Computed properties of Ag2PbS3 (Cmc21)

This crystal was built from Ag2GeS3 (Cmc21) by replacing Ge by Pb.

Our DFT code relaxed the cell in PBEsol, with our DFT code's soft PAW datasets, plane waves to 420 eV, Gaussian smearing of 0.1 eV. A copy was also relaxed with the machine-learned potential SevenNet-0 and r2SCAN (our DFT code).

Computing times, on virtual CPUs of a shared AMD EPYC server
Method | k-points | One run
PBEsol (our DFT code) | 6×6×5 | 2.5 min on 1 CPU
r2SCAN (our DFT code) | 6×6×5 | 1.9 min on 1 CPU
TPSSh (VASP) | 3×3×3 | not given
HSE06 (VASP) | 3×3×3 | not given
SevenNet-0 | n/a | under 1 s on 1 CPU
One run is the wall time to compute the 12-atom cell from scratch, at fixed geometry with those k-points, plus any analysis of its bands, orbitals and charges, which differs between methods.

Spin-orbit coupling is left out of the properties listed below, though the crystal holds Pb. The formation energy's elemental references include the S8 molecule.

Property | PBEsol | SevenNet-0 | r2SCAN
Band gap (eV) | 0.04 | n/a | 0.03
Formation energy (eV/atom) | −0.086 | −0.086 | −0.180
Volume per atom (Å³) | 24.55 | 25.92 | 25.49
Bulk modulus (GPa) | n/a | 49 | 52
Shear modulus (GPa) | n/a | 3 | 11
Debye temperature from elasticity (K) | n/a | 88 | 159

The PBEsol gap is so narrow that the bands may be crossed or inverted.

At 0 K, PBEsol finds no imaginary vibration at the zone centre.

The crystal is orthorhombic (Cmc21). Its primitive cell in POSCAR format:
Ag2PbS3
1.0
6.1845 -3.5394 0
6.1845 3.5394 0
0 0 6.73
S Pb Ag
6 2 4
Direct
0.6795 0.3205 0.8741
0.3205 0.6795 0.3741
0.0072 0.334 0.3682
0.9928 0.666 0.8682
0.666 0.9928 0.3682
0.334 0.0072 0.8682
0.6768 0.3232 0.4827
0.3232 0.6768 0.9827
0.0044 0.3354 0.9969
0.9956 0.6646 0.4969
0.6646 0.9956 0.9969
0.3354 0.0044 0.4969

Ag has 4 S at 2.47 to 2.51 Å; Pb has 4 S at 2.52 to 2.63 Å.